Relaxed structures: ZrSn2O6

One point defect at a time was put into ZrSn2O6: O vacancy; Sn vacancy; Sn interstitial. The perfect cell has 27 atoms. Its lattice was held, and the atoms relaxed.

ZrSn2O6 (P-31m), relaxed in r2SCAN+D3(BJ) (our DFT code):
{"group": "P-31m", "cell": {"a": 5.258, "c": 4.561}, "sites": [["O", "6k", 0, 0.336, 0.2589], ["Sn", "2d", "1/3", "2/3", 0.5], ["Zr", "1a", 0, 0, 0]]}

A neutral O vacancy in ZrSn2O6 (P-31m), 27-atom cell, relaxed in r2SCAN (our DFT code):
26
Lattice="5.2666 0 4.5791 -2.6333 4.561 4.5791 -2.6333 -4.561 4.5791" pbc="T T T"
O -1.731 -3.049 3.433
O 0.88 -1.503 3.386
O -1.802 0 3.407
O 0.88 1.503 3.386
O -1.731 3.049 3.433
O 3.526 0 3.522
Zr 5.14 0 4.525
Zr 0.014 0 4.575
O -0.897 -1.529 5.765
O 1.768 0 5.78
O -0.897 1.529 5.765
Sn -0.022 -3.143 6.75
Sn -0.022 3.143 6.75
Sn -2.619 -1.519 6.897
Sn 2.624 -1.534 6.885
Sn -2.619 1.519 6.897
Sn 2.624 1.534 6.885
O 0.848 -1.597 7.921
O 0.848 1.597 7.921
O -1.794 0 8.032
Zr 0.071 0 9.117
O -0.823 -1.507 10.333
O -0.823 1.507 10.333
O 1.771 -3.032 10.386
O 1.786 0 10.356
O 1.771 3.032 10.386

A neutral O vacancy in ZrSn2O6 (P-31m), 27-atom cell, relaxed in PBEsol (VASP):
26
Lattice="5.2765 0 4.5678 -2.6382 4.5696 4.5678 -2.6382 -4.5696 4.5678" pbc="T T T"
O -1.736 -3.063 3.437
O 0.878 -1.498 3.383
O -1.799 0 3.408
O 0.878 1.498 3.383
O -1.736 3.063 3.437
O 3.527 0 3.523
Zr 5.149 0 4.515
Zr 0.018 0 4.563
O -0.897 -1.522 5.741
O -0.897 1.522 5.741
O 1.767 0 5.757
Sn -0.022 -3.148 6.727
Sn -0.022 3.148 6.727
Sn -2.623 -1.521 6.881
Sn 2.629 -1.536 6.87
Sn -2.623 1.521 6.881
Sn 2.629 1.536 6.87
O 0.844 -1.595 7.907
O 0.844 1.595 7.907
O -1.796 0 8.03
Zr 0.073 0 9.093
O -0.819 -1.505 10.296
O 1.782 0 10.321
O -0.819 1.505 10.296
O 1.779 -3.043 10.352
O 1.779 3.043 10.352

A neutral O vacancy in ZrSn2O6 (P-31m), 27-atom cell, relaxed in r2SCAN+D3(BJ) (our DFT code):
26
Lattice="5.2581 0 4.5611 -2.629 4.5536 4.5611 -2.629 -4.5536 4.5611" pbc="T T T"
O -1.727 -3.043 3.424
O 0.881 -1.5 3.374
O -1.801 0 3.397
O 0.881 1.5 3.374
O -1.727 3.043 3.424
O 3.518 0 3.508
Zr 5.133 0 4.51
Zr 0.014 0 4.557
O -0.896 -1.527 5.74
O -0.896 1.527 5.74
O 1.767 0 5.756
Sn -0.023 -3.141 6.718
Sn -0.023 3.141 6.718
Sn -2.614 -1.516 6.871
Sn 2.619 -1.532 6.859
Sn -2.614 1.516 6.871
Sn 2.619 1.532 6.859
O 0.845 -1.597 7.891
O 0.845 1.597 7.891
O -1.793 0 8.005
Zr 0.073 0 9.078
O 1.767 -3.026 10.344
O -0.822 -1.505 10.29
O 1.784 0 10.314
O -0.822 1.505 10.29
O 1.767 3.026 10.344

A neutral Sn vacancy in ZrSn2O6 (P-31m), 27-atom cell, spin-polarized, relaxed in r2SCAN (our DFT code):
{"group": "R32", "cell": {"a": 9.122, "c": 13.737}, "sites": [["O", "18f", 0.095, 0.8668, 0.0723], ["O", "18f", 0.1013, 0.2184, 0.7503], ["O", "18f", 0.1043, 0.2246, 0.4131], ["Sn", "6c", 0, 0, 0.333], ["Sn", "9d", 0, 0.3153, 0], ["Zr", "9e", 0, 0.6605, 0.5]]}

A neutral Sn vacancy in ZrSn2O6 (P-31m), 27-atom cell, spin-polarized, relaxed in PBEsol (VASP):
{"group": "R32", "cell": {"a": 9.139, "c": 13.703}, "sites": [["O", "18f", 0.0987, 0.5583, 0.2469], ["O", "18f", 0.104, 0.2194, 0.2499], ["O", "18f", 0.1083, 0.2246, 0.9121], ["Sn", "6c", 0, 0, 0.167], ["Sn", "9e", 0, 0.3185, 0.5], ["Zr", "9d", 0, 0.6628, 0]]}

A neutral Sn vacancy in ZrSn2O6 (P-31m), 27-atom cell, spin-polarized, relaxed in r2SCAN+D3(BJ) (our DFT code):
{"group": "R32", "cell": {"a": 9.107, "c": 13.683}, "sites": [["O", "18f", 0.0931, 0.8665, 0.5715], ["O", "18f", 0.1008, 0.2182, 0.2506], ["O", "18f", 0.104, 0.2247, 0.9134], ["Sn", "6c", 0, 0, 0.1669], ["Sn", "9e", 0, 0.3147, 0.5], ["Zr", "9d", 0, 0.6609, 0]]}

A neutral Sn interstitial in ZrSn2O6 (P-31m), 27-atom cell, relaxed in r2SCAN (our DFT code):
{"group": "R32", "cell": {"a": 9.122, "c": 13.737}, "sites": [["O", "18f", 0.0622, 0.5343, 0.2484], ["O", "18f", 0.1037, 0.8896, 0.2555], ["O", "18f", 0.1084, 0.218, 0.9093], ["Sn", "6c", 0, 0, 0.1663], ["Sn", "6c", 0, 0, 0.3952], ["Sn", "9e", 0, 0.6608, 0.5], ["Zr", "9d", 0, 0.3193, 0]]}

A neutral Sn interstitial in ZrSn2O6 (P-31m), 27-atom cell, relaxed in PBEsol (VASP):
{"group": "R32", "cell": {"a": 9.139, "c": 13.703}, "sites": [["O", "18f", 0.0618, 0.5317, 0.7471], ["O", "18f", 0.1036, 0.8901, 0.7565], ["O", "18f", 0.1089, 0.2189, 0.4105], ["Sn", "6c", 0, 0, 0.1061], ["Sn", "6c", 0, 0, 0.3349], ["Sn", "9d", 0, 0.661, 0], ["Zr", "9e", 0, 0.321, 0.5]]}

A neutral Sn interstitial in ZrSn2O6 (P-31m), 27-atom cell, relaxed in r2SCAN+D3(BJ) (our DFT code):
{"group": "R32", "cell": {"a": 9.107, "c": 13.683}, "sites": [["O", "18f", 0.0622, 0.5339, 0.7481], ["O", "18f", 0.1031, 0.8894, 0.7557], ["O", "18f", 0.1085, 0.2181, 0.4096], ["Sn", "6c", 0, 0, 0.1047], ["Sn", "6c", 0, 0, 0.3341], ["Sn", "9d", 0, 0.6607, 0], ["Zr", "9e", 0, 0.3201, 0.5]]}
